Relaxed structures: As2S2Se

Sheets with different numbers of (100) layers were taken from layered As2S2Se, stacked as in the bulk. Indices refer to the conventional cell of the ordered crystal (P21/c). Each sheet stands free in vacuum, and its atoms and in-plane lattice relaxed.

As2S2Se (P21/c), relaxed in HSE06+D3 (VASP):
{"group": "P2_1/c", "cell": {"a": 4.775, "b": 9.506, "c": 11.745, "beta": 107.31}, "sites": [["As", "4e", 0.0478, 0.6304, 0.7795], ["As", "4e", 0.2722, 0.1699, 0.4815], ["S", "4e", 0.0468, 0.2079, 0.0926], ["S", "4e", 0.3539, 0.1395, 0.879], ["Se", "4e", 0.165, 0.5795, 0.1627]]}

As2S2Se (P21/c), relaxed in rVV10 (our DFT code) (doubtful: it relaxed to a cell whose proportions differ from the given one's by over 8%):
{"group": "P2_1/c", "cell": {"a": 4.437, "b": 9.569, "c": 12.168, "beta": 107.15}, "sites": [["As", "4e", 0.0544, 0.628, 0.775], ["As", "4e", 0.2941, 0.1746, 0.4858], ["S", "4e", 0.0593, 0.2027, 0.1021], ["S", "4e", 0.3774, 0.1274, 0.8861], ["Se", "4e", 0.1889, 0.5845, 0.1635]]}

As2S2Se (P21/c), relaxed in r2SCAN+D3(BJ) (our DFT code):
{"group": "P2_1/c", "cell": {"a": 4.496, "b": 9.45, "c": 11.903, "beta": 107.48}, "sites": [["As", "4e", 0.052, 0.6286, 0.7785], ["As", "4e", 0.2871, 0.1731, 0.4832], ["S", "4e", 0.0598, 0.2047, 0.0986], ["S", "4e", 0.3681, 0.1313, 0.8832], ["Se", "4e", 0.1796, 0.5827, 0.1633]]}

A sheet of As2S2Se (P21/c), 1 layer, relaxed in HSE06+D3 (VASP):
20
Lattice="11.6226 0 0 0 9.5603 0 0 0 16.2024" pbc="T T F"
S 1.98 1.475 6.364
S 7.791 3.306 6.364
As 6.426 1.553 6.85
As 0.614 3.227 6.85
Se 9.966 5.526 7.329
Se 4.155 8.814 7.329
S 10.683 2.021 7.926
S 4.871 2.759 7.926
As 2.639 6.046 7.953
As 8.45 8.295 7.953
As 3.172 1.266 8.249
As 8.984 3.514 8.249
S 6.751 6.801 8.277
S 0.94 7.539 8.277
Se 7.468 0.746 8.873
Se 1.657 4.034 8.873
As 11.008 6.333 9.352
As 5.197 8.008 9.352
S 3.831 6.255 9.838
S 9.643 8.086 9.838

A sheet of As2S2Se (P21/c), 1 layer, relaxed in rVV10 (our DFT code):
20
Lattice="11.8638 0 0 0 9.4114 0 0 0 16.2024" pbc="T T F"
S 1.887 1.271 6.331
S 7.819 3.435 6.331
As 6.48 1.584 6.826
As 0.548 3.121 6.826
Se 10.249 5.553 7.258
Se 4.317 8.564 7.258
S 10.749 1.927 7.854
S 4.818 2.778 7.854
As 2.77 5.862 7.982
As 8.702 8.255 7.982
As 3.162 1.156 8.221
As 9.094 3.55 8.221
S 7.046 6.633 8.349
S 1.114 7.484 8.349
Se 7.547 0.848 8.945
Se 1.615 3.858 8.945
As 11.316 6.29 9.377
As 5.384 7.827 9.377
S 4.045 5.977 9.871
S 9.977 8.14 9.871

A sheet of As2S2Se (P21/c), 1 layer, relaxed in r2SCAN+D3(BJ) (our DFT code):
20
Lattice="11.6352 0 0 0 9.4648 0 0 0 16.2024" pbc="T T F"
S 1.913 1.36 6.372
S 7.731 3.373 6.372
As 6.398 1.575 6.845
As 0.581 3.158 6.845
Se 10.011 5.524 7.311
Se 4.194 8.673 7.311
S 10.615 1.979 7.901
S 4.797 2.753 7.901
As 2.679 5.926 7.956
As 8.496 8.272 7.956
As 3.139 1.193 8.246
As 8.957 3.539 8.246
S 6.838 6.712 8.301
S 1.02 7.486 8.301
Se 7.441 0.792 8.891
Se 1.624 3.941 8.891
As 11.054 6.307 9.358
As 5.237 7.89 9.358
S 3.904 6.092 9.831
S 9.722 8.105 9.831

A sheet of As2S2Se (P21/c), 2 layers, relaxed in HSE06+D3 (VASP):
40
Lattice="11.6606 0 0 0 9.5383 0 0 0 20.4464" pbc="T T F"
S 2.049 1.429 6.173
S 7.88 3.341 6.173
As 6.54 1.563 6.64
As 0.709 3.206 6.64
Se 10.123 5.528 7.123
Se 4.293 8.78 7.123
S 10.777 2.018 7.688
S 4.947 2.751 7.688
As 2.735 6.031 7.677
As 8.566 8.276 7.677
As 3.273 1.237 8.043
As 9.103 3.532 8.043
S 6.902 6.755 8.061
S 1.072 7.552 8.061
Se 7.61 0.744 8.644
Se 1.779 4.026 8.644
As 11.158 6.376 9.138
As 5.328 7.931 9.138
S 3.977 6.148 9.536
S 9.807 8.16 9.536
S 0.595 1.379 10.91
S 6.426 3.391 10.91
As 5.075 1.607 11.308
As 10.905 3.162 11.308
Se 8.623 5.513 11.803
Se 2.793 8.795 11.803
S 9.331 1.986 12.386
S 3.501 2.783 12.386
As 1.3 6.006 12.404
As 7.13 8.301 12.404
As 1.837 1.262 12.77
As 7.667 3.507 12.77
S 5.456 6.787 12.759
S 11.286 7.521 12.759
Se 6.11 0.759 13.324
Se 0.28 4.011 13.324
As 9.693 6.332 13.807
As 3.863 7.975 13.807
S 2.523 6.198 14.273
S 8.353 8.11 14.273

A sheet of As2S2Se (P21/c), 2 layers, relaxed in rVV10 (our DFT code):
40
Lattice="11.9841 0 0 0 9.4997 0 0 0 20.4464" pbc="T T F"
S 1.902 1.278 6.335
S 7.894 3.472 6.335
As 6.589 1.595 6.814
As 0.597 3.154 6.814
Se 10.409 5.588 7.229
Se 4.417 8.662 7.229
S 10.869 1.976 7.807
S 4.877 2.774 7.807
As 2.798 5.973 7.837
As 8.79 8.276 7.837
As 3.223 1.141 8.198
As 9.215 3.609 8.198
S 7.15 6.654 8.27
S 1.158 7.595 8.27
Se 7.751 0.816 8.879
Se 1.759 3.934 8.879
As 11.483 6.416 9.333
As 5.491 7.833 9.333
S 4.132 5.969 9.702
S 10.124 8.281 9.702
S 0.567 1.219 10.745
S 6.559 3.531 10.745
As 5.2 1.666 11.114
As 11.192 3.084 11.114
Se 8.932 5.566 11.568
Se 2.94 8.683 11.568
S 9.533 1.904 12.177
S 3.541 2.845 12.177
As 1.476 5.891 12.249
As 7.468 8.359 12.249
As 1.901 1.223 12.61
As 7.894 3.526 12.61
S 5.814 6.726 12.64
S 11.806 7.524 12.64
Se 6.275 0.838 13.217
Se 0.283 3.912 13.217
As 10.094 6.345 13.632
As 4.102 7.904 13.632
S 2.798 6.028 14.112
S 8.79 8.222 14.112

A sheet of As2S2Se (P21/c), 2 layers, relaxed in r2SCAN+D3(BJ) (our DFT code):
40
Lattice="11.7515 0 0 0 9.4439 0 0 0 20.4464" pbc="T T F"
S 1.953 1.314 6.338
S 7.829 3.408 6.338
As 6.532 1.58 6.793
As 0.657 3.142 6.793
Se 10.205 5.525 7.24
Se 4.329 8.641 7.24
S 10.746 1.98 7.787
S 4.87 2.742 7.787
As 2.741 5.934 7.815
As 8.617 8.232 7.815
As 3.236 1.163 8.18
As 9.112 3.559 8.18
S 6.996 6.652 8.241
S 1.12 7.514 8.241
Se 7.627 0.785 8.813
Se 1.752 3.937 8.813
As 11.244 6.358 9.282
As 5.368 7.808 9.282
S 4.043 5.981 9.649
S 9.918 8.184 9.649
S 0.566 1.259 10.797
S 6.441 3.462 10.797
As 5.116 1.636 11.165
As 10.991 3.086 11.165
Se 8.732 5.507 11.633
Se 2.856 8.659 11.633
S 9.364 1.93 12.206
S 3.488 2.792 12.206
As 1.372 5.885 12.266
As 7.248 8.281 12.266
As 1.867 1.212 12.631
As 7.743 3.51 12.631
S 5.614 6.702 12.659
S 11.49 7.464 12.659
Se 6.155 0.803 13.206
Se 0.279 3.919 13.206
As 9.827 6.302 13.653
As 3.951 7.864 13.653
S 2.655 6.036 14.109
S 8.531 8.13 14.109
